Computed properties of NbRu5 (Cmmm)

This crystal was built from NbNi5 (Cmmm) by replacing Ni by Ru.

How was it computed?
r2SCAN: meta-GGA DFT, gave the structure
PBEsol: plane-wave DFT, relaxed for itself
MACE-MPA-0: machine-learned potential, relaxed for itself

Computing times, on virtual CPUs of a shared AMD EPYC server
Method | k-points | One run
r2SCAN | 12×12×11 | 1.9 min on 1 CPU
PBEsol | 12×12×11 | 72 s on 1 CPU
r2SCAN+rVV10 | 12×12×11 | 91 s on 2 CPUs
MACE-MPA-0 | n/a | under 1 s on 1 CPU
One run is the wall time to compute the 6-atom cell from scratch, at fixed geometry with those k-points, plus any analysis of its bands, orbitals and charges, which differs between methods.

The density of states is a broadened average over interpolated bands, and can be 20% or more from the value at the Fermi level itself.

Where are the atoms?
The crystal is orthorhombic (Cmmm). Its primitive cell in POSCAR format:
NbRu5
1.0
1.9129 -5.8736 0
1.9129 5.8736 0
0 0 3.8096
Ru Nb
5 1
Direct
0.5 0.5 0.5
0.6746 0.3254 0
0.3254 0.6746 0
0.827 0.173 0.5
0.173 0.827 0.5
0 0 0

What does the calculation predict?
Property | r2SCAN | PBEsol | MACE-MPA-0
Formation energy (eV/atom) | −0.058 | −0.037 | −0.029
Volume per atom (Å³) | 14.27 | 14.05 | 14.77
Bulk modulus (GPa) | n/a | 303 | 269
Density of states at E_F (states/eV per atom) | 0.98 | 1.03 | n/a
Shear modulus (GPa) | n/a | 145 | 133
Debye temperature from elasticity (K) | n/a | 483 | 466
Highest phonon at Γ (cm⁻¹) | 236 | 237 | 195

It has no band gap in r2SCAN, and the states at the Fermi level are mainly Ru d.

What is known of its stability?
At 0 K, r2SCAN finds no imaginary vibration at the zone centre.